Computed properties of Co2Ag3Cu2 (I4/mmm)

The starting structure is that of Ag (Fm-3m), with 2/7 of the Ag replaced by Co and 2/7 of the Ag replaced by Cu in one ordered arrangement.

Method
VASP relaxed the cell in PBEsol, with PBE PAW potentials (Co, Cu, Ag), a 500 eV cutoff, Gaussian smearing of 0.1 eV. That geometry also served for r2SCAN (VASP). A copy was also relaxed with the machine-learned potential PET-OMat-S.

Computing times, on virtual CPUs of a shared Intel Xeon server
Method | k-points | One run
PBEsol (VASP) | 14×14×14 | 4 min on 16 CPUs
r2SCAN (VASP) | 14×14×14 | 26 min on 16 CPUs
PET-OMat-S | n/a | under 1 s on 1 CPU
One run is the wall time to compute the 7-atom cell from scratch, at fixed geometry with those k-points, plus any analysis of its bands, orbitals and charges, which differs between methods.

The density of states is a broadened average over interpolated bands, and can be 20% or more from the value at the Fermi level itself. The spins were started parallel, and another order may lie lower.

Properties
Property | PBEsol | PET-OMat-S | r2SCAN
Formation energy (eV/atom) | 0.243 | 0.230 | n/a
Spin moment per atom (μB) | 0.46 | n/a | 0.53
Volume per atom (Å³) | 13.40 | 14.15 | n/a
Bulk modulus (GPa) | n/a | 121 | n/a
Density of states at E_F (states/eV per atom) | 0.94 | n/a | 0.53

It has no band gap in PBEsol, and the states at the Fermi level are mainly Co d.

Stability
At 0 K, PET-OMat-S finds no imaginary vibration at the zone centre. In PBEsol it is unstable against its elements.

Structure
{"space_group": "I4/mmm (No. 139)", "abc_angstrom": [2.684, 2.684, 26.036], "angles": [90, 90, 90], "sites": [["Co", "4e", 0, 0, 0.1587], ["Cu", "4e", 0, 0, 0.2808], ["Ag", "2a", 0, 0, 0], ["Ag", "4e", 0, 0, 0.4152]]}